Relaxed structures from a DFT study of interstitial As in HfO2 (P21/c)

They can include metastable forms and reference structures, such as a clean host or a free molecule. Learned potentials proposed many of the starting structures, and made any amorphous part.

A periodic cell (AsHf24O48, charge -3), relaxed in r2SCAN:
73
Lattice="5.9776 -5.1817 -5.2301 5.9776 5.1817 -5.2301 3.3847 0 10.4407" pbc="T T T"
O 8.498 0.947 -7.124
Hf 10.238 -0.162 -6.755
Hf 7.358 -2.842 -6.356
O 9.166 -1.935 -6.251
Hf 7.268 2.379 -6.276
O 11.201 1.345 -5.543
O 11.512 -1.319 -5.172
O 6.161 4.019 -5.183
O 6.237 -1.301 -5.103
O 8.1 -3.569 -4.56
As 9.143 0.172 -4.414
Hf 9.723 -2.353 -4.168
O 7.595 2.177 -4.24
Hf 9.717 2.762 -4.164
Hf 11.99 0.247 -3.795
Hf 6.794 0.17 -3.653
O 5.374 -3.854 -2.839
O 8.188 -1.7 -2.832
O 5.227 1.358 -2.681
O 10.59 1.481 -2.644
O 5.687 -1.309 -2.474
O 10.971 -1.33 -2.495
O 5.835 3.866 -2.536
O 7.682 -4.32 -1.851
O 2.461 0.748 -1.812
O 7.593 0.828 -1.823
O 12.793 0.899 -1.85
Hf 9.316 -0.25 -1.664
Hf 14.446 -0.205 -1.581
Hf 4.207 -0.233 -1.478
Hf 6.705 -2.686 -1.193
Hf 6.431 2.378 -1.115
O 8.218 3.407 -0.865
O 3.045 -1.787 -0.81
O 8.15 -1.459 -0.491
O 4.892 1.235 -0.1
O 10.007 1.229 -0.124
O 10.555 -1.295 0.126
O 5.346 -1.247 0.137
O 7.338 -3.484 0.776
O 7.218 1.675 0.78
O 12.327 1.703 0.767
Hf 8.951 -2.334 1.141
Hf 8.903 2.777 1.058
Hf 0.923 0.205 1.48
Hf 6.002 0.203 1.53
Hf 11.139 0.223 1.488
O 2.697 -0.802 1.785
O 12.879 -0.833 1.755
O 7.743 4.3 1.758
O 7.698 -0.921 1.925
O 9.606 -3.859 2.477
O 9.531 1.309 2.485
O 4.48 1.357 2.493
O 10.075 -1.317 2.737
O 10.04 3.811 2.704
O 4.968 -1.273 2.764
O 6.773 0.885 3.428
Hf 3.392 -0.219 3.682
Hf 8.473 -0.227 3.712
Hf 5.603 -2.795 4.143
Hf 5.594 2.39 4.129
O 7.302 -1.702 4.447
O 7.318 3.448 4.393
O 9.121 -3.893 5.038
O 9.05 1.217 5.103
O 4.039 1.255 5.09
O 4.507 -1.27 5.346
O 6.339 1.731 6.055
Hf 8.056 -2.398 6.298
Hf 8.078 2.829 6.312
Hf 5.174 0.199 6.723
O 6.857 -0.892 7.011

A periodic cell (AsHf24O48, charge -1), relaxed in r2SCAN:
73
Lattice="5.9776 -5.1817 -5.2301 5.9776 5.1817 -5.2301 3.3847 0 10.4407" pbc="T T T"
O 8.446 0.872 -7.082
Hf 10.14 -0.177 -6.686
Hf 7.361 -2.856 -6.314
Hf 7.255 2.316 -6.318
O 8.977 -1.634 -5.953
O 10.846 1.311 -5.318
O 6.231 -1.305 -5.148
O 11.347 -1.162 -5.083
O 6.058 3.772 -5.018
O 8.11 1.61 -4.533
O 8.038 -3.324 -4.324
Hf 9.842 -2.309 -4.154
Hf 9.714 2.842 -4.131
Hf 6.937 0.172 -3.782
Hf 12.016 0.247 -3.682
O 8.656 -0.852 -3.401
O 8.187 3.647 -2.873
O 5.462 1.33 -2.847
O 5.248 -3.837 -2.683
O 10.456 1.362 -2.73
O 5.848 -1.34 -2.554
O 10.926 -1.313 -2.506
O 5.62 3.849 -2.41
O 2.841 1.41 -2.302
O 7.627 -4.321 -1.858
O 7.689 0.885 -1.848
O 12.77 0.926 -1.802
Hf 4.359 -0.041 -1.679
Hf 9.355 -0.221 -1.522
Hf 14.437 -0.24 -1.449
Hf 6.654 2.474 -1.17
Hf 6.428 -2.79 -1.094
O 3.058 -1.808 -0.861
O 8.176 -1.731 -0.822
O 8.092 3.713 -0.476
O 5.082 1.423 -0.247
O 9.998 1.272 -0.137
O 5.426 -1.244 0.044
O 10.472 -1.276 0.106
As 2.613 0.016 0.079
O 7.308 1.693 0.737
O 7.235 -3.507 0.762
O 12.301 1.714 0.781
Hf 8.919 -2.389 1.068
Hf 8.926 2.85 1.171
Hf 6.034 0.251 1.401
Hf 11.116 0.214 1.49
Hf 0.747 0.046 1.679
O 7.708 -0.919 1.764
O 12.77 -0.907 1.818
O 7.698 4.266 1.96
O 4.445 1.338 2.417
O 9.607 -3.904 2.516
O 9.554 1.314 2.477
O 10.017 -1.373 2.709
O 4.865 -1.283 2.684
O 10.064 3.859 2.783
O 6.794 0.912 3.247
Hf 8.456 -0.247 3.648
Hf 3.33 -0.263 3.714
Hf 5.574 2.331 4.036
Hf 5.573 -2.794 4.131
O 7.259 -1.676 4.433
O 7.2 3.493 4.454
O 9.122 1.177 5.043
O 4 1.254 5.081
O 9.083 -3.94 5.157
O 4.519 -1.268 5.342
O 6.397 1.508 5.714
Hf 8.056 -2.387 6.296
Hf 7.883 2.732 6.338
Hf 5.18 0.256 6.708
O 6.858 -0.883 7.054

A periodic cell (AsHf24O48, charge +1), relaxed in r2SCAN:
73
Lattice="5.9776 -5.1817 -5.2301 5.9776 5.1817 -5.2301 3.3847 0 10.4407" pbc="T T T"
O 8.574 0.945 -7.069
Hf 10.438 -0.177 -6.845
Hf 7.27 -2.861 -6.32
Hf 7.246 2.441 -6.313
O 9.063 -1.846 -6.126
O 11.015 1.323 -5.389
O 11.397 -1.278 -5.157
As 8.549 -0.013 -5.231
O 6.085 -1.354 -5.069
O 6.24 3.907 -5.136
O 8.08 -3.461 -4.434
O 8.044 1.805 -4.331
Hf 9.854 -2.471 -4.15
Hf 12.024 0.216 -3.744
Hf 6.661 0.145 -3.615
O 8.528 -0.97 -3.395
O 5.383 -3.86 -2.769
O 10.408 1.305 -2.776
O 5.216 1.348 -2.681
O 5.741 -1.354 -2.46
O 10.897 -1.354 -2.538
O 5.905 3.8 -2.549
O 7.644 -4.338 -1.817
O 2.454 0.805 -1.782
O 7.586 0.807 -1.817
O 12.715 0.845 -1.838
Hf 14.429 -0.221 -1.555
Hf 4.179 -0.23 -1.485
Hf 9.36 -0.215 -1.534
Hf 6.533 -2.787 -1.099
Hf 6.477 2.346 -1.09
O 3.041 -1.75 -0.793
O 8.221 -1.713 -0.795
O 8.199 3.415 -0.835
O 4.884 1.241 -0.094
O 9.965 1.228 -0.125
O 10.519 -1.262 0.107
O 5.389 -1.237 0.118
O 7.252 -3.458 0.811
O 7.199 1.708 0.807
O 12.266 1.68 0.773
Hf 3.857 -2.352 1.091
Hf 8.942 -2.382 1.091
Hf 8.917 2.786 1.076
Hf 0.966 0.198 1.487
Hf 6.057 0.19 1.537
Hf 11.125 0.183 1.516
O 7.773 -0.876 1.817
O 2.691 -0.839 1.783
O 12.897 -0.84 1.8
O 7.741 4.301 1.775
O 9.554 -3.853 2.486
O 4.475 1.308 2.502
O 9.588 1.322 2.519
O 4.956 -1.359 2.725
O 10.034 3.841 2.709
O 10.08 -1.334 2.758
O 6.766 0.849 3.436
Hf 3.379 -0.234 3.705
Hf 8.463 -0.246 3.726
Hf 5.566 -2.832 4.12
Hf 5.589 2.363 4.135
O 7.256 -1.756 4.399
O 7.308 3.443 4.405
O 9.119 -3.977 5.093
O 4.026 1.243 5.101
O 9.087 1.25 5.137
O 4.504 -1.277 5.339
O 6.309 1.733 6.046
Hf 7.974 -2.428 6.309
Hf 8.03 2.804 6.302
Hf 5.151 0.203 6.736
O 6.863 -0.878 7.028

A periodic cell (AsHf24O48, charge +3), relaxed in r2SCAN:
73
Lattice="5.9776 -5.1817 -5.2301 5.9776 5.1817 -5.2301 3.3847 0 10.4407" pbc="T T T"
O 8.418 0.831 -7.003
Hf 10.122 -0.191 -6.725
Hf 7.311 2.389 -6.307
O 8.988 -1.703 -5.984
O 10.876 1.272 -5.325
O 6.239 -1.259 -5.138
O 11.365 -1.176 -5.11
O 6.229 3.949 -5.077
O 8.057 -3.538 -4.392
O 8.053 1.733 -4.398
Hf 9.873 -2.164 -4.157
Hf 9.837 2.629 -4.18
Hf 6.878 0.213 -3.718
Hf 12.092 0.231 -3.688
Hf 6.554 -4.98 -3.581
O 8.611 -0.845 -3.42
O 5.185 -3.81 -2.681
O 5.339 1.317 -2.746
O 10.462 1.252 -2.736
O 5.828 -1.352 -2.542
O 10.922 -1.447 -2.491
O 5.745 3.848 -2.465
O 7.567 -4.326 -1.831
O 2.509 0.881 -1.77
O 7.636 0.862 -1.811
O 12.763 0.87 -1.793
Hf 4.269 -0.24 -1.623
Hf 9.348 -0.209 -1.512
Hf 14.483 -0.205 -1.522
Hf 6.471 -2.784 -1.084
Hf 6.498 2.37 -1.11
O 3.119 -1.842 -0.865
O 8.181 -1.717 -0.806
O 8.162 3.483 -0.79
O 4.922 1.399 -0.189
O 9.986 1.27 -0.127
O 5.409 -1.238 0.105
O 10.499 -1.239 0.116
As 3.255 0.305 0.719
O 7.222 -3.455 0.795
O 7.217 1.721 0.787
O 12.278 1.754 0.804
Hf 8.94 -2.374 1.064
Hf 8.939 2.797 1.105
Hf 6.156 0.187 1.491
Hf 11.13 0.236 1.518
O 2.461 -0.892 1.814
O 7.768 -0.884 1.816
O 12.865 -0.838 1.802
O 7.768 4.295 1.839
O 4.187 1.102 2.154
O 9.565 -3.842 2.484
O 9.533 1.34 2.5
O 4.815 -1.379 2.708
O 10.039 -1.327 2.711
O 10.079 3.862 2.741
O 6.639 0.869 3.385
Hf 8.479 -0.195 3.709
Hf 3.346 -0.237 3.794
Hf 5.579 -2.809 4.13
Hf 10.648 -2.765 4.069
Hf 5.67 2.446 4.24
O 7.281 -1.692 4.402
O 7.347 3.464 4.452
O 4.035 1.277 5.046
O 9.123 -3.895 5.138
O 9.109 1.262 5.109
O 4.498 -1.243 5.355
O 6.314 1.753 6.088
Hf 8.007 -2.347 6.271
Hf 8.049 2.784 6.338
Hf 5.141 0.207 6.759
O 6.877 -0.829 7

A periodic cell (AsHf24O48, charge +5), relaxed in r2SCAN:
73
Lattice="5.9776 -5.1817 -5.2301 5.9776 5.1817 -5.2301 3.3847 0 10.4407" pbc="T T T"
O 8.386 0.824 -7.002
Hf 10.086 -0.25 -6.796
Hf 7.26 2.388 -6.347
O 9.032 -1.799 -6.002
O 11.441 -1.203 -5.195
O 10.621 1.169 -5.193
O 6.215 -1.211 -5.137
O 6.164 3.913 -5.139
O 7.952 1.768 -4.382
Hf 10.091 -2.363 -4.304
O 7.966 -3.278 -4.181
Hf 9.605 2.868 -4.05
Hf 6.763 0.325 -3.782
Hf 11.996 0.209 -3.614
O 8.586 -0.983 -3.426
As 7.804 -2.385 -2.669
O 5.28 1.264 -2.719
O 10.382 1.389 -2.674
O 5.178 -3.914 -2.642
O 6.168 -1.637 -2.614
O 10.905 -1.276 -2.54
O 5.753 3.814 -2.543
O 7.571 -4.006 -1.88
O 7.638 0.834 -1.86
O 12.72 0.904 -1.791
O 2.4 0.86 -1.663
Hf 14.425 -0.212 -1.532
Hf 4.052 -0.133 -1.473
Hf 9.435 -0.041 -1.487
Hf 6.529 2.369 -1.143
O 8.186 -1.782 -1.045
O 8.171 3.53 -0.85
Hf 6.008 -2.904 -0.785
O 3.034 -1.759 -0.777
O 4.902 1.269 -0.132
O 9.972 1.325 -0.092
O 5.28 -1.251 0.112
O 10.376 -1.224 0.088
O 7.12 -3.448 0.774
O 12.257 1.745 0.806
O 7.16 1.771 0.778
Hf 8.915 -2.415 1.096
Hf 8.887 2.843 1.093
Hf 0.704 0.084 1.522
Hf 6.042 0.226 1.53
Hf 11.074 0.233 1.52
O 7.711 -0.872 1.711
O 12.767 -0.892 1.797
O 2.518 -0.75 1.831
O 7.728 4.346 1.821
O 9.546 -3.826 2.49
O 4.377 1.422 2.488
O 9.501 1.354 2.483
O 4.868 -1.271 2.722
O 9.99 -1.331 2.696
O 10.043 3.865 2.712
O 6.694 0.869 3.395
Hf 3.404 -0.18 3.716
Hf 8.433 -0.173 3.664
Hf 5.573 -2.743 4.143
Hf 10.604 -2.7 4.106
Hf 5.552 2.402 4.138
O 7.298 -1.711 4.409
O 7.245 3.475 4.419
O 9.158 -3.91 5.144
O 3.954 1.279 5.114
O 9.055 1.282 5.087
O 4.507 -1.21 5.336
O 6.257 1.71 6.038
Hf 7.973 -2.422 6.253
Hf 7.95 2.782 6.28
Hf 5.122 0.2 6.76
O 6.985 -0.846 7.105

A periodic cell (AsHf24O48, charge -2, atomic moments summing to 0.8 μB), relaxed in r2SCAN:
73
Lattice="5.9776 -5.1817 -5.2301 5.9776 5.1817 -5.2301 3.3847 0 10.4407" pbc="T T T"
O 8.518 0.964 -7.125
Hf 10.225 -0.175 -6.754
Hf 7.347 -2.843 -6.348
Hf 7.299 2.394 -6.293
O 9.154 -1.929 -6.219
O 11.106 1.357 -5.479
O 11.483 -1.303 -5.169
O 6.195 3.975 -5.158
O 6.209 -1.314 -5.098
O 8.111 -3.598 -4.568
As 9.033 0.102 -4.421
O 7.808 2.113 -4.279
Hf 9.764 -2.427 -4.162
Hf 11.992 0.236 -3.776
Hf 6.725 0.149 -3.64
O 8.242 -1.693 -2.904
O 5.37 -3.849 -2.806
O 5.226 1.379 -2.689
O 10.553 1.48 -2.684
O 5.691 -1.315 -2.465
O 10.962 -1.324 -2.515
O 5.839 3.861 -2.539
O 7.672 -4.318 -1.836
O 2.468 0.777 -1.833
O 7.571 0.818 -1.826
O 12.774 0.882 -1.849
Hf 9.294 -0.255 -1.67
Hf 14.452 -0.209 -1.576
Hf 4.203 -0.212 -1.49
Hf 6.644 -2.725 -1.163
Hf 6.441 2.388 -1.113
O 8.216 3.416 -0.865
O 3.065 -1.746 -0.814
O 8.137 -1.508 -0.537
O 4.904 1.239 -0.101
O 9.995 1.232 -0.134
O 10.541 -1.289 0.116
O 5.365 -1.225 0.139
O 7.305 -3.481 0.78
O 7.22 1.698 0.783
O 12.313 1.7 0.759
Hf 3.804 -2.329 1.088
Hf 8.945 -2.338 1.129
Hf 8.915 2.783 1.058
Hf 0.918 0.207 1.489
Hf 6.041 0.214 1.535
Hf 11.123 0.222 1.488
O 2.709 -0.78 1.79
O 12.866 -0.834 1.768
O 7.749 4.306 1.761
O 7.721 -0.903 1.911
O 9.591 -3.855 2.48
O 4.495 1.346 2.5
O 9.544 1.319 2.49
O 10.079 -1.315 2.74
O 10.05 3.823 2.705
O 4.969 -1.274 2.752
O 6.788 0.892 3.434
Hf 3.392 -0.212 3.696
Hf 8.48 -0.225 3.723
Hf 5.594 -2.805 4.13
Hf 5.594 2.398 4.13
O 7.297 -1.714 4.431
O 7.319 3.458 4.398
O 9.119 -3.919 5.06
O 9.106 1.231 5.123
O 4.033 1.262 5.093
O 4.51 -1.266 5.338
O 6.335 1.734 6.039
Hf 8.033 -2.407 6.298
Hf 8.051 2.839 6.311
Hf 5.169 0.206 6.719
O 6.866 -0.878 6.999

A periodic cell (AsHf24O48, atomic moments summing to 0.7 μB), relaxed in r2SCAN:
73
Lattice="5.9776 -5.1817 -5.2301 5.9776 5.1817 -5.2301 3.3847 0 10.4407" pbc="T T T"
O 8.446 0.856 -7.064
Hf 10.149 -0.197 -6.711
Hf 7.285 -2.768 -6.328
Hf 7.265 2.325 -6.323
O 8.992 -1.664 -5.986
O 10.857 1.273 -5.328
O 6.229 -1.27 -5.144
O 11.356 -1.202 -5.098
O 6.077 3.818 -5.058
O 8.101 1.65 -4.505
O 8.049 -3.341 -4.361
Hf 9.829 -2.315 -4.145
Hf 9.799 2.77 -4.142
Hf 6.933 0.202 -3.761
Hf 12.024 0.225 -3.693
O 8.648 -0.841 -3.417
O 8.349 3.895 -3.094
O 5.403 1.333 -2.805
O 5.235 -3.829 -2.692
O 10.454 1.34 -2.732
O 5.87 -1.351 -2.554
O 10.921 -1.328 -2.507
O 5.686 3.846 -2.439
O 2.693 1.183 -2.076
O 7.613 -4.323 -1.844
O 7.668 0.901 -1.842
O 12.754 0.895 -1.805
Hf 4.389 -0.114 -1.657
Hf 9.349 -0.215 -1.526
Hf 14.438 -0.23 -1.487
Hf 6.45 -2.806 -1.1
Hf 6.553 2.425 -1.109
O 3.069 -1.818 -0.866
O 8.177 -1.726 -0.827
O 8.138 3.582 -0.625
O 5.044 1.375 -0.195
O 9.996 1.267 -0.133
O 5.423 -1.263 0.053
O 10.472 -1.266 0.104
As 2.622 0 0.071
O 7.213 -3.483 0.778
O 7.267 1.704 0.789
O 12.301 1.721 0.786
Hf 8.909 -2.381 1.068
Hf 8.927 2.83 1.128
Hf 6.024 0.23 1.453
Hf 11.122 0.217 1.494
Hf 0.726 0.103 1.648
O 7.718 -0.892 1.776
O 12.801 -0.896 1.805
O 7.735 4.296 1.881
O 4.421 1.322 2.439
O 9.572 -3.863 2.509
O 9.552 1.33 2.483
O 4.908 -1.311 2.686
O 10.022 -1.337 2.706
O 10.075 3.869 2.765
O 6.751 0.881 3.334
Hf 3.352 -0.246 3.708
Hf 8.446 -0.222 3.662
Hf 5.582 -2.799 4.131
Hf 5.561 2.35 4.081
O 7.286 -1.705 4.414
O 7.229 3.471 4.412
O 9.102 -3.927 5.138
O 9.114 1.21 5.067
O 3.989 1.251 5.096
O 4.525 -1.261 5.334
O 6.336 1.626 5.87
Hf 8.045 -2.375 6.294
Hf 7.949 2.764 6.302
Hf 5.15 0.233 6.725
O 6.882 -0.865 7.03

A periodic cell (AsHf24O48, charge +2, atomic moments summing to 0.8 μB), relaxed in r2SCAN:
73
Lattice="5.9776 -5.1817 -5.2301 5.9776 5.1817 -5.2301 3.3847 0 10.4407" pbc="T T T"
O 8.43 0.83 -7.001
Hf 10.129 -0.222 -6.694
Hf 7.237 -2.708 -6.325
Hf 7.269 2.343 -6.321
O 9.005 -1.737 -5.994
O 10.858 1.254 -5.308
O 6.239 -1.25 -5.13
O 11.36 -1.226 -5.096
O 6.167 3.904 -5.067
O 8.084 1.733 -4.422
O 8.044 -3.436 -4.346
Hf 9.856 -2.315 -4.115
Hf 9.859 2.684 -4.136
Hf 6.945 0.219 -3.736
Hf 12.044 0.205 -3.68
Hf 6.588 -4.986 -3.546
O 8.652 -0.849 -3.43
O 5.367 1.332 -2.759
O 5.197 -3.803 -2.657
O 10.45 1.308 -2.713
O 5.89 -1.359 -2.542
O 10.937 -1.342 -2.491
O 5.739 3.85 -2.447
O 7.575 -4.348 -1.807
O 2.546 0.931 -1.791
O 7.636 0.859 -1.81
O 12.748 0.871 -1.787
Hf 4.461 -0.18 -1.642
Hf 9.355 -0.216 -1.508
Hf 14.445 -0.218 -1.511
Hf 6.477 -2.807 -1.059
Hf 6.525 2.4 -1.078
O 3.067 -1.79 -0.851
O 8.19 -1.741 -0.816
O 8.209 3.487 -0.806
O 4.998 1.33 -0.146
O 9.999 1.267 -0.12
O 5.394 -1.258 0.082
O 10.485 -1.253 0.117
As 2.679 0.037 0.117
O 7.195 -3.45 0.819
O 7.235 1.744 0.815
O 12.286 1.754 0.817
Hf 8.914 -2.366 1.087
Hf 8.941 2.816 1.093
Hf 6.045 0.231 1.504
Hf 11.13 0.225 1.509
O 2.543 -0.912 1.805
O 7.735 -0.86 1.793
O 12.854 -0.85 1.808
O 7.773 4.323 1.822
O 9.573 -3.833 2.523
O 4.421 1.322 2.466
O 9.552 1.347 2.491
O 4.892 -1.34 2.701
O 10.033 -1.312 2.711
O 10.077 3.866 2.756
O 6.731 0.867 3.408
Hf 3.386 -0.187 3.723
Hf 8.451 -0.191 3.684
Hf 5.585 -2.799 4.141
Hf 5.577 2.376 4.142
O 7.304 -1.714 4.411
O 7.29 3.445 4.419
O 9.124 1.247 5.102
O 3.998 1.255 5.117
O 9.11 -3.913 5.155
O 4.531 -1.235 5.343
O 6.299 1.715 6.037
Hf 8.016 -2.35 6.289
Hf 7.994 2.782 6.303
Hf 5.137 0.209 6.758
O 6.911 -0.821 7.038

A periodic cell (AsHf24O48, charge +4, atomic moments summing to 0.8 μB), relaxed in r2SCAN:
73
Lattice="5.9776 -5.1817 -5.2301 5.9776 5.1817 -5.2301 3.3847 0 10.4407" pbc="T T T"
O 8.387 0.826 -6.996
Hf 10.093 -0.242 -6.782
Hf 7.256 2.389 -6.339
O 9.032 -1.806 -6.031
O 6.201 -1.21 -5.151
O 11.408 -1.211 -5.17
O 10.649 1.192 -5.211
O 6.163 3.923 -5.135
O 7.945 1.792 -4.384
O 7.924 -3.326 -4.286
Hf 10.026 -2.373 -4.282
Hf 9.622 2.861 -4.068
Hf 6.786 0.31 -3.774
Hf 11.971 0.207 -3.623
O 8.593 -0.817 -3.5
O 5.276 1.266 -2.711
O 10.378 1.383 -2.677
O 5.172 -3.903 -2.647
As 7.962 -2.401 -2.647
O 6.254 -1.665 -2.64
O 10.877 -1.298 -2.528
O 5.753 3.823 -2.532
O 7.562 -4.079 -1.856
O 7.625 0.864 -1.843
O 12.703 0.89 -1.788
O 2.398 0.852 -1.689
Hf 14.414 -0.215 -1.536
Hf 4.055 -0.126 -1.471
Hf 9.405 -0.041 -1.49
Hf 6.502 2.378 -1.132
O 8.096 -1.713 -0.919
Hf 6.07 -2.882 -0.816
O 3.024 -1.747 -0.785
O 8.161 3.525 -0.836
O 4.889 1.279 -0.127
O 9.969 1.324 -0.094
O 5.28 -1.244 0.1
O 10.388 -1.221 0.086
O 7.12 -3.459 0.793
O 7.162 1.758 0.783
O 12.256 1.753 0.816
Hf 8.908 -2.396 1.09
Hf 8.88 2.84 1.093
Hf 0.722 0.114 1.52
Hf 6.037 0.223 1.532
Hf 11.079 0.231 1.521
O 7.705 -0.883 1.752
O 12.78 -0.879 1.793
O 2.525 -0.765 1.826
O 7.706 4.332 1.823
O 9.541 -3.832 2.482
O 4.432 1.361 2.473
O 9.504 1.354 2.483
O 4.872 -1.294 2.722
O 10 -1.331 2.693
O 10.034 3.865 2.71
O 6.713 0.87 3.405
Hf 3.392 -0.192 3.708
Hf 8.441 -0.182 3.671
Hf 5.573 -2.75 4.147
Hf 10.604 -2.72 4.112
Hf 5.555 2.393 4.133
O 7.289 -1.711 4.416
O 7.248 3.468 4.422
O 9.109 -3.916 5.128
O 3.953 1.285 5.098
O 9.059 1.284 5.091
O 4.501 -1.211 5.339
O 6.259 1.713 6.043
Hf 7.994 -2.424 6.258
Hf 7.962 2.785 6.29
Hf 5.121 0.204 6.758
O 6.996 -0.848 7.106

A periodic cell (AsHf24O48, charge +3), relaxed in r2SCAN:
73
Lattice="5.9776 -5.1817 -5.2301 5.9776 5.1817 -5.2301 3.3847 0 10.4407" pbc="T T T"
O 8.485 0.85 -7.063
Hf 10.211 -0.236 -6.798
Hf 7.4 -2.808 -6.294
Hf 7.388 2.399 -6.321
O 9.074 -1.742 -6.067
O 10.837 1.23 -5.387
O 11.377 -1.271 -5.191
O 6.199 -1.219 -5.098
O 6.27 3.931 -5.126
O 8.056 -3.43 -4.402
O 8.091 1.747 -4.43
Hf 9.804 -2.39 -4.182
Hf 9.806 2.811 -4.196
Hf 11.971 0.131 -3.788
Hf 6.902 0.224 -3.741
O 8.665 -0.805 -3.525
O 5.3 -3.847 -2.758
O 5.329 1.331 -2.764
O 10.469 1.326 -2.739
O 10.972 -1.33 -2.595
O 5.827 -1.357 -2.532
O 5.801 3.848 -2.546
O 12.852 1.012 -1.919
O 7.596 -4.358 -1.79
O 7.617 0.824 -1.817
O 2.556 0.868 -1.843
Hf 9.375 -0.107 -1.697
Hf 4.281 -0.204 -1.567
Hf 6.368 -2.836 -1.159
O 8.28 -1.836 -1.07
Hf 6.458 2.38 -1.133
Hf 11.428 2.402 -1.025
O 3.115 -1.725 -0.85
O 8.22 3.411 -0.871
O 4.891 1.256 -0.17
O 10.559 -1.234 -0.069
O 9.967 1.239 -0.125
O 5.414 -1.263 0.054
As 9.23 -2.379 0.293
O 7.072 -3.399 0.809
O 12.293 1.724 0.757
O 7.167 1.774 0.795
Hf 8.884 2.817 1.058
Hf 0.913 0.211 1.509
Hf 6.018 0.223 1.452
Hf 11.139 0.223 1.534
O 2.651 -0.849 1.747
O 12.821 -0.887 1.761
O 7.727 -0.797 1.765
O 7.756 4.34 1.78
Hf 8.022 -2.664 2.437
O 4.485 1.327 2.429
O 9.587 -3.954 2.548
O 9.567 1.343 2.481
O 4.965 -1.368 2.68
O 10.089 3.823 2.694
O 9.967 -1.369 2.823
O 6.793 0.834 3.381
Hf 3.348 -0.244 3.597
Hf 8.572 -0.055 3.713
Hf 8.591 4.875 3.71
Hf 5.736 2.362 3.983
O 7.366 -1.788 4.236
O 7.361 3.45 4.368
O 4.065 1.297 4.948
O 9.132 -3.917 5.076
O 9.173 1.32 5.104
O 4.515 -1.215 5.299
O 6.324 1.733 5.95
Hf 8.083 -2.392 6.28
Hf 8.058 2.802 6.301
Hf 5.228 0.217 6.738
O 6.907 -0.868 6.946

A periodic cell (AsHf24O48, charge -1), relaxed in r2SCAN:
73
Lattice="5.9776 -5.1817 -5.2301 5.9776 5.1817 -5.2301 3.3847 0 10.4407" pbc="T T T"
O 8.409 0.838 -7.001
Hf 10.152 -0.203 -6.741
Hf 7.296 -2.819 -6.31
Hf 7.29 2.416 -6.348
O 9.023 -1.784 -6.039
O 10.808 1.269 -5.323
O 11.372 -1.223 -5.161
O 6.092 -1.042 -5.241
O 6.166 3.945 -5.131
O 7.975 1.864 -4.442
Hf 9.875 -2.383 -4.195
Hf 9.77 2.831 -4.152
Hf 6.893 0.319 -3.786
Hf 11.97 0.249 -3.729
As 7.495 -2.63 -3.578
O 8.818 -0.451 -3.572
O 5.298 1.333 -2.79
O 5.12 -3.925 -2.681
O 10.454 1.411 -2.715
O 5.789 -1.29 -2.519
O 10.912 -1.345 -2.547
O 5.724 3.792 -2.514
O 2.525 0.926 -1.932
O 7.576 0.851 -1.82
O 12.708 0.857 -1.831
O 7.468 -4.593 -1.595
Hf 4.2 -0.205 -1.576
Hf 9.326 -0.171 -1.588
Hf 14.421 -0.207 -1.571
Hf 6.457 -2.856 -1.108
Hf 6.451 2.37 -1.117
O 3.029 -1.682 -0.821
O 8.163 -1.702 -0.832
O 8.207 3.348 -0.82
O 4.912 1.273 -0.165
O 9.976 1.248 -0.136
O 10.48 -1.255 0.075
O 5.34 -1.248 0.085
O 2.308 1.166 0.564
O 7.161 -3.413 0.815
O 7.154 1.742 0.815
O 12.295 1.719 0.784
Hf 8.908 -2.361 1.06
Hf 8.883 2.8 1.067
Hf 5.996 0.201 1.496
Hf 11.114 0.211 1.492
Hf 0.809 0.082 1.604
O 12.8 -0.886 1.792
O 7.724 -0.846 1.755
O 7.72 4.335 1.75
O 2.553 -0.982 1.908
O 9.532 -3.857 2.456
O 4.415 1.317 2.471
O 9.538 1.338 2.452
O 10.03 -1.352 2.677
O 4.937 -1.305 2.703
O 10.025 3.859 2.696
O 6.717 0.876 3.386
Hf 8.446 -0.172 3.638
Hf 3.33 -0.255 3.715
Hf 5.58 -2.794 4.128
Hf 5.539 2.377 4.096
O 7.283 -1.731 4.362
O 7.256 3.469 4.372
O 9.068 -3.93 5.046
O 9.088 1.363 5.036
O 3.975 1.262 5.081
O 4.486 -1.258 5.317
O 6.299 1.709 5.959
Hf 8.086 -2.389 6.256
Hf 7.989 2.798 6.262
Hf 5.138 0.22 6.711
O 6.85 -0.892 6.997
